Relaxed structures: Cu

In pure Cu, one Cu atom in 27 was replaced by Li, Ag or Au. All runs used one cell of 27 atoms, in which the atoms and the lattice relaxed.

Li substituting for Cu in Cu (Fm-3m), 1 in 27, relaxed in PBEsol (VASP):
{"group": "Fm-3m", "cell": {"a": 10.701}, "sites": [["Cu", "24e", 0, 0, 0.3327], ["Cu", "32f", 0.1668, 0.1668, 0.3332], ["Cu", "48h", 0, 0.1668, 0.1668], ["Li", "4a", 0, 0, 0]]}

Ag substituting for Cu in Cu (Fm-3m), 1 in 27, relaxed in PBEsol (VASP):
{"group": "Fm-3m", "cell": {"a": 10.767}, "sites": [["Ag", "4a", 0, 0, 0], ["Cu", "24e", 0, 0, 0.3333], ["Cu", "32f", 0.1666, 0.1666, 0.3334], ["Cu", "48h", 0, 0.1694, 0.1694]]}

Au substituting for Cu in Cu (Fm-3m), 1 in 27, relaxed in PBEsol (VASP):
{"group": "Fm-3m", "cell": {"a": 10.777}, "sites": [["Au", "4a", 0, 0, 0], ["Cu", "24e", 0, 0, 0.3337], ["Cu", "32f", 0.1666, 0.1666, 0.3334], ["Cu", "48h", 0, 0.1696, 0.1696]]}
